Relaxed structures: TiTaNbC3

A uniaxial stress strained TiTaNbC3 along [110]. Positive strain is tensile. The atoms and the rest of the lattice relaxed, so that the only stress is the imposed one.

TiTaNbC3 (I4mm), -1% uniaxial strain along [110], relaxed in r2SCAN (VASP):
{"group": "Fmm2", "cell": {"a": 4.393, "b": 4.443, "c": 13.305}, "sites": [["C", "4a", 0, 0, 0.1674], ["C", "4a", 0, 0, 0.5015], ["C", "4a", 0, 0, 0.8311], ["Nb", "4a", 0, 0, 0.0041], ["Ta", "4a", 0, 0, 0.3299], ["Ti", "4a", 0, 0, 0.666]]}

TiTaNbC3 (I4mm), -1% uniaxial strain along [110], relaxed in PBE (VASP):
{"group": "Fmm2", "cell": {"a": 4.398, "b": 4.448, "c": 13.316}, "sites": [["C", "4a", 0, 0, 0.1672], ["C", "4a", 0, 0, 0.5016], ["C", "4a", 0, 0, 0.8311], ["Nb", "4a", 0, 0, 0.0039], ["Ta", "4a", 0, 0, 0.3302], ["Ti", "4a", 0, 0, 0.666]]}

TiTaNbC3 (I4mm), -0.5% uniaxial strain along [110], relaxed in r2SCAN (VASP):
{"group": "Fmm2", "cell": {"a": 4.415, "b": 4.44, "c": 13.291}, "sites": [["C", "4a", 0, 0, 0.1674], ["C", "4a", 0, 0, 0.5015], ["C", "4a", 0, 0, 0.831], ["Nb", "4a", 0, 0, 0.0041], ["Ta", "4a", 0, 0, 0.3299], ["Ti", "4a", 0, 0, 0.6661]]}

TiTaNbC3 (I4mm), -0.5% uniaxial strain along [110], relaxed in PBE (VASP):
{"group": "Fmm2", "cell": {"a": 4.42, "b": 4.445, "c": 13.303}, "sites": [["C", "4a", 0, 0, 0.1672], ["C", "4a", 0, 0, 0.5016], ["C", "4a", 0, 0, 0.8311], ["Nb", "4a", 0, 0, 0.0038], ["Ta", "4a", 0, 0, 0.3302], ["Ti", "4a", 0, 0, 0.666]]}

TiTaNbC3 (I4mm), +0.5% uniaxial strain along [110], relaxed in r2SCAN (VASP):
{"group": "Fmm2", "cell": {"a": 4.434, "b": 4.459, "c": 13.267}, "sites": [["C", "4a", 0, 0, 0.169], ["C", "4a", 0, 0, 0.4984], ["C", "4a", 0, 0, 0.8327], ["Nb", "4a", 0, 0, 0.9961], ["Ta", "4a", 0, 0, 0.6699], ["Ti", "4a", 0, 0, 0.3339]]}

TiTaNbC3 (I4mm), +0.5% uniaxial strain along [110], relaxed in PBE (VASP):
{"group": "Fmm2", "cell": {"a": 4.439, "b": 4.464, "c": 13.281}, "sites": [["C", "4a", 0, 0, 0.1689], ["C", "4a", 0, 0, 0.4983], ["C", "4a", 0, 0, 0.8328], ["Nb", "4a", 0, 0, 0.9963], ["Ta", "4a", 0, 0, 0.6697], ["Ti", "4a", 0, 0, 0.3339]]}

TiTaNbC3 (I4mm), +1% uniaxial strain along [110], relaxed in r2SCAN (VASP):
{"group": "Fmm2", "cell": {"a": 4.431, "b": 4.481, "c": 13.256}, "sites": [["C", "4a", 0, 0, 0.169], ["C", "4a", 0, 0, 0.4984], ["C", "4a", 0, 0, 0.8327], ["Nb", "4a", 0, 0, 0.9961], ["Ta", "4a", 0, 0, 0.6699], ["Ti", "4a", 0, 0, 0.3339]]}

TiTaNbC3 (I4mm), +1% uniaxial strain along [110], relaxed in PBE (VASP):
{"group": "Fmm2", "cell": {"a": 4.436, "b": 4.486, "c": 13.271}, "sites": [["C", "4a", 0, 0, 0.169], ["C", "4a", 0, 0, 0.4983], ["C", "4a", 0, 0, 0.8329], ["Nb", "4a", 0, 0, 0.9963], ["Ta", "4a", 0, 0, 0.6697], ["Ti", "4a", 0, 0, 0.3339]]}

TiTaNbC3 (I4mm), +1% uniaxial strain along [110], other dimensions held, relaxed in r2SCAN (VASP):
{"group": "Fmm2", "cell": {"a": 4.437, "b": 4.481, "c": 13.279}, "sites": [["C", "4a", 0, 0, 0.169], ["C", "4a", 0, 0, 0.4984], ["C", "4a", 0, 0, 0.8326], ["Nb", "4a", 0, 0, 0.996], ["Ta", "4a", 0, 0, 0.67], ["Ti", "4a", 0, 0, 0.3339]]}

TiTaNbC3 (I4mm), +1% uniaxial strain along [110], other dimensions held, relaxed in PBE (VASP):
{"group": "Fmm2", "cell": {"a": 4.442, "b": 4.486, "c": 13.292}, "sites": [["C", "4a", 0, 0, 0.1689], ["C", "4a", 0, 0, 0.4983], ["C", "4a", 0, 0, 0.8328], ["Nb", "4a", 0, 0, 0.9963], ["Ta", "4a", 0, 0, 0.6697], ["Ti", "4a", 0, 0, 0.3339]]}
